Crystal record: MgSnF4 (Pmn21)

MgSnF4 was derived from CdGeF4 (Pmn21; itself made from CdF2 by substitution) by replacing Cd by Mg, then replacing Ge by Sn.

We optimised the atoms and lattice with plane-wave rev-vdW-DF2 in VASP, keeping the symmetry. We then ran the hybrid HSE06@PBE (GPAW) and GLLB-SC (GPAW) on the result.

Computing times, on virtual CPUs of a shared server
Method | k-points | One run
rev-vdW-DF2 (VASP) | 8×5×4 | not given
GLLB-SC (GPAW) | 8×5×4 | 2.9 min on 2 CPUs
HSE06@PBE (GPAW) | 4×3×3 | 3.7 min on 4 CPUs
One run is the wall time to compute the 12-atom cell from scratch, at fixed geometry with those k-points, plus any analysis of its bands, orbitals and charges, which differs between methods.

A machine-learned potential finds that this structure, once disturbed, distorts and gains at least 84 meV per atom.

Property | Method and value
Band gap (eV) | rev-vdW-DF2 gives 3.74, HSE06@PBE gives 4.76, GLLB-SC gives 5.69
Formation energy (eV/atom) | rev-vdW-DF2 gives −2.890
Volume per atom (Å³) | rev-vdW-DF2 gives 12.81

In rev-vdW-DF2 the gap is indirect; the valence edge is mainly F p and Sn s; the conduction edge is mainly Sn p and F p.

The crystal is orthorhombic (Pmn21). Its primitive cell in POSCAR format:
MgSnF4
1.0
3.7535 0 0
0 6.0576 0
0 0 6.7596
F Sn Mg
8 2 2
Direct
0.5 0.0417 0.6187
0.5 0.7078 0.9066
0 0.2922 0.4066
0 0.9583 0.1187
0.5 0.2792 0.1121
0.5 0.7469 0.3424
0 0.2531 0.8424
0 0.7208 0.6121
0.5 0.4935 0.5982
0 0.5065 0.0982
0.5 0.0326 0.9221
0 0.9674 0.4221

Mg has 7 F at 1.97 to 2.37 Å.